Computed properties of K2BaW2O8 (R-3m)

K2BaW2O8 was derived from K2BaMo2O8 (R-3m) by replacing Mo by W.

HSE06: hybrid DFT (our DFT code), gave the structure
r2SCAN: meta-GGA DFT (our DFT code), relaxed for itself
CHGNet 0.3.0: machine-learned potential, relaxed for itself
TPSS: meta-GGA DFT (VASP), at the HSE06 geometry

Computing times, on virtual CPUs of a shared AMD EPYC server
Method | k-points | One run
HSE06 (our DFT code) | 6×6×6 | 36 s on 8 CPUs
r2SCAN (our DFT code) | 6×6×6 | 56 s on 1 CPU
TPSS (VASP) | 6×6×6 | not given
r2SCAN-L (VASP) | 6×6×6 | not given
HISS (our DFT code) | 3×3×3 | 50 s on 1 CPU
G0W0@PBEsol (VASP) | 3×3×3 | not given
evGW@r2SCAN (VASP) | 2×2×2 | not given
G0W0+BSE (VASP) | 4×4×4 | not given
CHGNet 0.3.0 | n/a | under 1 s on 1 CPU
One run is the wall time to compute the 13-atom cell from scratch, at fixed geometry with those k-points, plus any analysis of its bands, orbitals and charges, which differs between methods. Semilocal runs correct the energies, forces and stresses of HISS (our DFT code) for a coarse k-mesh, and a single run's time leaves them out. The time of a method with +BSE in its name includes its semilocal bands and screening, but not the run whose gap it borrows.

A machine-learned potential finds that this structure, once disturbed, distorts and gains at least 7 meV per atom. Spin-orbit coupling is left out of the properties listed below, though the crystal holds W.

Property | Method and value
Band gap (eV) | HSE06 gives 6.44, r2SCAN gives 5.55, TPSS gives 5.16
Formation energy (eV/atom) | HSE06 gives −2.422, r2SCAN gives −2.604
Volume per atom (Å³) | HSE06 gives 17.83, r2SCAN gives 17.33, CHGNet 0.3.0 gives 18.81
Bulk modulus (GPa) | CHGNet 0.3.0 gives 21
Harmonic-mean electron mass (m_e) | r2SCAN gives 0.505, TPSS gives 0.511
Shear modulus (GPa) | CHGNet 0.3.0 gives 4

In HSE06 the gap is direct. evGW@r2SCAN tends to overestimate gaps. The self-consistent evGW@r2SCAN in the program VASP gives a band gap of 7.63 eV. Excitons were added by the Bethe-Salpeter equation (G0W0+BSE, in VASP), on PBEsol bands moved rigidly to the gap of G0W0@PBEsol. In tests, such excitons' binding energies lay up to 35% above those of published calculations. The ions are held still. In a polar crystal their screening weakens the real binding, at times severalfold if it is well under 1 eV. The equation's k-mesh and limited bands can put its refractive index 5% off, or 10% near the absorption edge. Too narrow a borrowed gap puts the excitons too low by as much, and an index too high. In G0W0+BSE, the lowest direct exciton's binding energy is 2.07 eV, the lowest bright exciton's energy is 5.02 eV and the mean refractive index at 589 nm is 1.77. The binding energy counts from the smallest direct gap, and that exciton is dark or weak.

At 0 K, HSE06 finds a vibration that is very soft or unstable.

The crystal is trigonal, R-3m (No. 166, hexagonal axes), with a = 6.134 Å, c = 21.347 Å. Its sites are O 6c (0, 0, 0.3196), 18h (0.1746, 0.3493, 0.0950); K 6c (0, 0, 0.1942); W 6c (0, 0, 0.4022); Ba 3a (0, 0, 0). Ba has 6 O at 2.75 Å; W has 4 O at 1.76 to 1.78 Å.